Relaxed structures from a DFT study of F on Se's site in GeSe2 (I-42d)

They can include metastable forms and reference structures, such as a clean host or a free molecule. Learned potentials proposed many of the starting structures, and made any amorphous part.

A periodic cell (FGe16Se31, charge -1), relaxed in HSE06:
48
Lattice="-11.5864 0 0 0 -11.5864 0 -5.7932 -5.7932 9.6418" pbc="T T T"
Ge -5.807 -11.566 0.046
Ge -5.778 -5.738 0.01
Ge -0.067 -5.707 0.024
F -10.423 -11.125 0.941
Se -4.372 -10.112 1.219
Se -7.199 -7.211 1.183
Se -10.133 -4.274 1.172
Se -1.44 -1.564 1.239
Se -4.353 -4.322 1.251
Se -7.2 -1.437 1.278
Se -1.442 -6.992 1.352
Ge -11.287 -8.636 2.042
Ge -5.796 -8.653 2.421
Ge -11.563 -2.952 2.474
Ge -5.767 -2.881 2.471
Se -12.905 -9.991 3.43
Se -7.346 -10.007 3.567
Se -10.163 -13.056 3.676
Se -4.295 -13.053 3.664
Se -4.339 -7.283 3.663
Se -10.218 -7.094 3.716
Se -13.004 -4.347 3.721
Se -7.239 -4.294 3.668
Ge -14.361 -8.747 4.716
Ge -8.755 -8.513 4.779
Ge -14.439 -14.472 4.896
Ge -8.665 -14.431 4.878
Se -4.248 -10.169 5.945
Se -10.111 -10.089 5.952
Se -13.001 -7.242 5.972
Se -13.02 -13.048 6.132
Se -7.238 -12.977 6.053
Se -7.251 -7.214 6.08
Se -4.302 -4.352 6.054
Se -10.056 -4.246 6.181
Ge -8.674 -11.471 7.198
Ge -14.478 -5.88 7.193
Ge -14.483 -11.577 7.257
Ge -8.628 -5.748 7.296
Se -15.896 -7.462 8.227
Se -7.175 -10.054 8.329
Se -10.091 -12.908 8.437
Se -13.159 -16.019 8.524
Se -15.956 -12.951 8.499
Se -13.04 -10.123 8.451
Se -10.111 -7.163 8.483
Se -7.072 -16.05 8.568
Ge -5.751 -6.166 9.528

A periodic cell (FGe16Se31, net moment 1 μB), relaxed in HSE06:
48
Lattice="-11.5864 0 0 0 -11.5864 0 -5.7932 -5.7932 9.6418" pbc="T T T"
Ge -5.794 -11.559 0.028
Ge -0.004 -5.759 0.005
F -10.644 -10.791 0.947
Se -4.35 -10.124 1.216
Se -7.193 -7.223 1.188
Se -1.41 -7.177 1.249
Se -10.144 -4.332 1.204
Se -4.343 -4.328 1.202
Se -1.453 -1.526 1.222
Se -7.192 -1.438 1.241
Ge -5.776 -8.666 2.405
Ge -11.426 -8.554 2.387
Ge -11.573 -2.926 2.438
Ge -5.763 -2.893 2.423
Se -4.298 -13.077 3.637
Se -10.145 -13.047 3.619
Se -12.921 -10.024 3.562
Se -7.3 -10.045 3.566
Se -4.318 -7.272 3.63
Se -7.228 -4.299 3.628
Se -10.092 -7.089 3.725
Se -12.992 -4.348 3.67
Ge -8.662 -14.44 4.824
Ge -14.426 -8.709 4.795
Ge -8.681 -8.611 4.833
Ge -14.459 -2.924 4.855
Se -7.234 -13.004 6.023
Se -4.283 -10.177 5.971
Se -10.094 -10.099 6.012
Se -13.038 -7.244 6.032
Se -4.32 -4.371 6.036
Se -13.035 -13.068 6.06
Se -7.229 -7.223 6.068
Se -10.071 -4.292 6.07
Ge -14.463 -11.597 7.227
Ge -8.662 -11.541 7.209
Ge -14.469 -5.812 7.235
Ge -8.65 -5.758 7.246
Se -10.102 -12.958 8.427
Se -13.022 -10.154 8.42
Se -7.204 -10.126 8.405
Se -15.854 -7.346 8.385
Se -10.12 -7.161 8.448
Se -13.105 -15.961 8.514
Se -7.144 -15.996 8.48
Se -15.932 -12.988 8.454
Ge -5.812 -6.035 9.54
Ge -11.566 -11.558 9.638

A periodic cell (FGe16Se31, charge +1), relaxed in DD-RSH-CAM:
48
Lattice="-11.5864 0 0 0 -11.5864 0 -5.7932 -5.7932 9.6418" pbc="T T T"
Ge -5.739 -5.797 0.02
Se -1.466 -7.311 1.113
F -11.15 -10.14 1.199
Se -4.295 -10.14 1.216
Se -7.147 -7.255 1.227
Se -4.309 -4.352 1.214
Se -10.194 -4.345 1.199
Se -7.141 -1.433 1.19
Se -1.473 -1.385 1.272
Ge -11.747 -8.71 2.426
Ge -5.732 -8.714 2.426
Ge -11.588 -2.883 2.412
Ge -5.736 -2.891 2.396
Se -9.982 -7.479 3.27
Se -4.319 -13.053 3.632
Se -10.129 -13.029 3.566
Se -7.131 -10.195 3.621
Se -4.3 -7.28 3.647
Se -13.023 -4.307 3.616
Se -7.217 -4.305 3.57
Se -13.027 -10.154 3.731
Ge -14.472 -14.477 4.836
Ge -8.642 -8.799 4.755
Ge -8.669 -2.876 4.756
Ge -14.491 -8.679 4.919
Se -7.285 -7.232 5.898
Se -10.114 -4.341 5.927
Se -7.267 -13.034 6.003
Se -10.111 -10.14 6.005
Se -4.31 -4.344 6.043
Se -13.045 -13.056 6.062
Se -4.309 -10.151 6.101
Se -13.07 -7.264 6.168
Ge -8.709 -5.8 7.123
Ge -8.688 -11.593 7.213
Ge -14.451 -11.605 7.282
Ge -14.431 -5.686 7.294
Se -7.243 -15.911 8.307
Se -12.936 -15.873 8.443
Se -10.118 -13.017 8.421
Se -7.232 -10.174 8.418
Se -10.095 -7.196 8.408
Se -15.914 -13.036 8.47
Se -13.002 -10.177 8.47
Se -15.769 -7.001 8.781
Ge -5.959 -17.357 9.609
Ge -11.524 -17.348 9.634
Ge -5.792 -11.597 9.62

A periodic cell (FGe16Se31, net moment 1 μB), relaxed in DD-RSH-CAM:
48
Lattice="-11.5864 0 0 0 -11.5864 0 -5.7932 -5.7932 9.6418" pbc="T T T"
Ge -5.782 -11.561 0.027
Ge -11.586 -5.755 0.006
Ge -5.761 -5.771 0.003
F -10.712 -10.754 0.933
Se -4.343 -10.126 1.22
Se -7.182 -7.228 1.194
Se -1.411 -7.172 1.238
Se -10.138 -4.328 1.204
Se -4.34 -4.328 1.209
Se -1.448 -1.52 1.22
Se -7.184 -1.442 1.229
Ge -5.768 -8.671 2.411
Ge -11.451 -8.549 2.405
Ge -11.569 -2.921 2.433
Ge -5.758 -2.889 2.423
Se -4.301 -13.075 3.644
Se -10.142 -13.045 3.616
Se -7.29 -10.052 3.568
Se -12.924 -10.034 3.583
Se -4.314 -7.279 3.641
Se -7.224 -4.294 3.626
Se -10.081 -7.11 3.727
Se -12.995 -4.335 3.666
Ge -8.665 -14.443 4.82
Ge -14.42 -8.705 4.811
Ge -8.668 -8.622 4.838
Ge -14.455 -14.5 4.858
Se -7.239 -12.999 6.011
Se -4.273 -10.173 5.982
Se -10.09 -10.104 6.01
Se -13.025 -7.238 6.038
Se -4.304 -4.37 6.037
Se -13.033 -13.058 6.065
Se -7.229 -7.218 6.069
Se -10.077 -4.29 6.061
Ge -14.462 -11.598 7.24
Ge -8.66 -11.543 7.21
Ge -14.459 -5.811 7.238
Ge -8.659 -5.756 7.235
Se -10.095 -12.962 8.429
Se -13.016 -10.164 8.435
Se -7.2 -10.128 8.401
Se -15.849 -7.32 8.412
Se -10.117 -7.165 8.442
Se -13.089 -15.963 8.511
Se -7.149 -15.997 8.459
Se -15.925 -12.991 8.469
Ge -5.815 -6.01 9.548

A periodic cell (FGe16Se31, charge -1), relaxed in DD-RSH-CAM:
48
Lattice="-11.5864 0 0 0 -11.5864 0 -5.7932 -5.7932 9.6418" pbc="T T T"
Ge -5.809 -11.563 0.039
Ge -5.777 -5.738 0.003
Ge -0.061 -5.713 0.013
F -10.444 -11.134 0.925
Se -4.382 -10.113 1.219
Se -7.19 -7.207 1.183
Se -10.148 -4.282 1.178
Se -1.43 -1.567 1.237
Se -1.423 -6.997 1.348
Se -4.364 -4.322 1.252
Se -7.189 -1.434 1.279
Ge -11.283 -8.642 2.063
Ge -5.797 -8.652 2.424
Ge -11.56 -2.947 2.48
Ge -5.772 -2.885 2.476
Se -12.91 -10.005 3.43
Se -7.345 -10.004 3.569
Se -10.157 -13.052 3.673
Se -4.292 -13.062 3.661
Se -4.34 -7.282 3.66
Se -10.216 -7.086 3.723
Se -12.996 -4.347 3.722
Se -7.24 -4.298 3.67
Ge -14.362 -8.75 4.704
Ge -8.758 -8.517 4.775
Ge -14.44 -14.482 4.89
Ge -8.663 -14.43 4.872
Se -4.241 -10.167 5.941
Se -10.102 -10.085 5.963
Se -13.021 -7.241 5.967
Se -13.045 -13.044 6.125
Se -7.246 -12.976 6.051
Se -7.266 -7.215 6.08
Se -4.297 -4.358 6.055
Se -10.04 -4.245 6.186
Ge -8.671 -11.473 7.205
Ge -14.472 -5.875 7.202
Ge -14.487 -11.57 7.263
Ge -8.622 -5.746 7.309
Se -15.901 -7.447 8.229
Se -7.172 -10.056 8.329
Se -10.087 -12.909 8.439
Se -13.031 -10.123 8.444
Se -13.16 -16.01 8.529
Se -15.951 -12.958 8.493
Se -10.114 -7.161 8.481
Se -7.066 -16.038 8.569
Ge -5.753 -6.157 9.53

A periodic cell (FGe16Se31, net moment 1 μB), relaxed in DD-RSH-CAM:
48
Lattice="-11.5864 0 0 0 -11.5864 0 -5.7932 -5.7932 9.6418" pbc="T T T"
Ge -5.792 -11.562 0.019
F -10.675 -10.788 0.932
Se -4.362 -10.125 1.217
Se -7.179 -7.222 1.187
Se -10.148 -4.332 1.207
Se -4.353 -4.328 1.207
Se -1.443 -1.526 1.215
Se -7.182 -1.438 1.241
Se -1.403 -7.162 1.251
Ge -5.776 -8.667 2.415
Ge -11.444 -8.545 2.403
Ge -11.573 -2.925 2.44
Ge -5.764 -2.893 2.433
Se -4.299 -13.07 3.637
Se -10.146 -13.047 3.619
Se -7.292 -10.054 3.574
Se -12.92 -10.029 3.562
Se -4.315 -7.268 3.628
Se -7.228 -4.306 3.629
Se -10.09 -7.091 3.72
Se -12.995 -4.351 3.663
Ge -8.661 -14.442 4.817
Ge -14.431 -8.711 4.791
Ge -8.679 -8.615 4.826
Ge -14.456 -2.921 4.844
Se -7.245 -13.002 6.023
Se -4.271 -10.177 5.98
Se -10.081 -10.101 6.013
Se -13.048 -7.249 6.033
Se -4.306 -4.369 6.033
Se -13.044 -13.065 6.06
Se -7.236 -7.224 6.066
Se -10.064 -4.288 6.071
Ge -14.465 -11.602 7.24
Ge -8.662 -11.543 7.221
Ge -14.467 -5.812 7.239
Ge -8.655 -5.76 7.248
Se -10.1 -12.968 8.429
Se -13.021 -10.152 8.419
Se -7.202 -10.12 8.404
Se -15.858 -7.34 8.388
Se -10.12 -7.169 8.445
Se -13.099 -15.96 8.51
Se -7.148 -15.995 8.474
Se -15.932 -13 8.459
Ge -5.809 -6.02 9.541
Ge -11.562 -11.557 9.63
Ge -5.792 -11.549 9.637
